Relaxed structures: CSi3

Biaxial strain was applied to CSi3 in the (0001) plane. Positive strain is tensile. The atoms and the rest of the lattice relaxed, so that the only stress is the imposed one.

CSi3 (P3m1), -1% biaxial strain in the (0001) plane, relaxed in r2SCAN (VASP):
{"group": "P3m1", "cell": {"a": 3.381, "c": 11.737}, "sites": [["C", "1a", 0, 0, 0.5826], ["C", "1b", "1/3", "2/3", 0.167], ["Si", "1a", 0, 0, 0.1199], ["Si", "1a", 0, 0, 0.4203], ["Si", "1a", 0, 0, 0.9205], ["Si", "1b", "1/3", "2/3", 0.33], ["Si", "1c", "2/3", "1/3", 0.6299], ["Si", "1c", "2/3", "1/3", 0.8298]]}

CSi3 (P3m1), -1% biaxial strain in the (0001) plane, relaxed in PBEsol (GPAW):
{"group": "P3m1", "cell": {"a": 3.352, "c": 11.846}, "sites": [["C", "1a", 0, 0, 0.5831], ["C", "1b", "1/3", "2/3", 0.1668], ["Si", "1a", 0, 0, 0.1211], ["Si", "1a", 0, 0, 0.4224], ["Si", "1a", 0, 0, 0.9229], ["Si", "1b", "1/3", "2/3", 0.3279], ["Si", "1c", "2/3", "1/3", 0.629], ["Si", "1c", "2/3", "1/3", 0.8268]]}

CSi3 (P3m1), -0.5% biaxial strain in the (0001) plane, relaxed in r2SCAN (VASP):
{"group": "P3m1", "cell": {"a": 3.398, "c": 11.713}, "sites": [["C", "1a", 0, 0, 0.5826], ["C", "1b", "1/3", "2/3", 0.1669], ["Si", "1a", 0, 0, 0.1198], ["Si", "1a", 0, 0, 0.42], ["Si", "1a", 0, 0, 0.9201], ["Si", "1b", "1/3", "2/3", 0.3303], ["Si", "1c", "2/3", "1/3", 0.6299], ["Si", "1c", "2/3", "1/3", 0.8303]]}

CSi3 (P3m1), -0.5% biaxial strain in the (0001) plane, relaxed in PBEsol (GPAW):
{"group": "P3m1", "cell": {"a": 3.369, "c": 11.798}, "sites": [["C", "1a", 0, 0, 0.5833], ["C", "1b", "1/3", "2/3", 0.1665], ["Si", "1a", 0, 0, 0.1208], ["Si", "1a", 0, 0, 0.4219], ["Si", "1a", 0, 0, 0.9221], ["Si", "1b", "1/3", "2/3", 0.3284], ["Si", "1c", "2/3", "1/3", 0.6292], ["Si", "1c", "2/3", "1/3", 0.8279]]}

CSi3 (P3m1), +0.5% biaxial strain in the (0001) plane, relaxed in r2SCAN (VASP):
{"group": "P3m1", "cell": {"a": 3.432, "c": 11.663}, "sites": [["C", "1a", 0, 0, 0.5828], ["C", "1b", "1/3", "2/3", 0.1666], ["Si", "1a", 0, 0, 0.1192], ["Si", "1a", 0, 0, 0.4194], ["Si", "1a", 0, 0, 0.9189], ["Si", "1b", "1/3", "2/3", 0.3309], ["Si", "1c", "2/3", "1/3", 0.6305], ["Si", "1c", "2/3", "1/3", 0.8318]]}

CSi3 (P3m1), +0.5% biaxial strain in the (0001) plane, relaxed in PBEsol (GPAW):
{"group": "P3m1", "cell": {"a": 3.402, "c": 11.734}, "sites": [["C", "1a", 0, 0, 0.5833], ["C", "1b", "1/3", "2/3", 0.1663], ["Si", "1a", 0, 0, 0.1207], ["Si", "1a", 0, 0, 0.421], ["Si", "1a", 0, 0, 0.9211], ["Si", "1b", "1/3", "2/3", 0.3293], ["Si", "1c", "2/3", "1/3", 0.6291], ["Si", "1c", "2/3", "1/3", 0.8292]]}

CSi3 (P3m1), +1% biaxial strain in the (0001) plane, relaxed in r2SCAN (VASP):
{"group": "P3m1", "cell": {"a": 3.449, "c": 11.641}, "sites": [["C", "1a", 0, 0, 0.5828], ["C", "1b", "1/3", "2/3", 0.1665], ["Si", "1a", 0, 0, 0.119], ["Si", "1a", 0, 0, 0.4191], ["Si", "1a", 0, 0, 0.9183], ["Si", "1b", "1/3", "2/3", 0.3312], ["Si", "1c", "2/3", "1/3", 0.6307], ["Si", "1c", "2/3", "1/3", 0.8324]]}

CSi3 (P3m1), +1% biaxial strain in the (0001) plane, relaxed in PBEsol (GPAW):
{"group": "P3m1", "cell": {"a": 3.419, "c": 11.709}, "sites": [["C", "1a", 0, 0, 0.5834], ["C", "1b", "1/3", "2/3", 0.1661], ["Si", "1a", 0, 0, 0.1207], ["Si", "1a", 0, 0, 0.4206], ["Si", "1a", 0, 0, 0.9206], ["Si", "1b", "1/3", "2/3", 0.3297], ["Si", "1c", "2/3", "1/3", 0.6291], ["Si", "1c", "2/3", "1/3", 0.8297]]}

CSi3 (P3m1), +1% biaxial strain in the (0001) plane, other dimensions held, relaxed in r2SCAN (VASP):
{"group": "P3m1", "cell": {"a": 3.449, "c": 11.687}, "sites": [["C", "1a", 0, 0, 0.5826], ["C", "1b", "1/3", "2/3", 0.1667], ["Si", "1a", 0, 0, 0.119], ["Si", "1a", 0, 0, 0.4192], ["Si", "1a", 0, 0, 0.9184], ["Si", "1b", "1/3", "2/3", 0.3312], ["Si", "1c", "2/3", "1/3", 0.6307], ["Si", "1c", "2/3", "1/3", 0.8323]]}

CSi3 (P3m1), +1% biaxial strain in the (0001) plane, other dimensions held, relaxed in PBEsol (GPAW):
{"group": "P3m1", "cell": {"a": 3.419, "c": 11.766}, "sites": [["C", "1a", 0, 0, 0.5831], ["C", "1b", "1/3", "2/3", 0.1665], ["Si", "1a", 0, 0, 0.1206], ["Si", "1a", 0, 0, 0.4206], ["Si", "1a", 0, 0, 0.9207], ["Si", "1b", "1/3", "2/3", 0.3296], ["Si", "1c", "2/3", "1/3", 0.6292], ["Si", "1c", "2/3", "1/3", 0.8296]]}
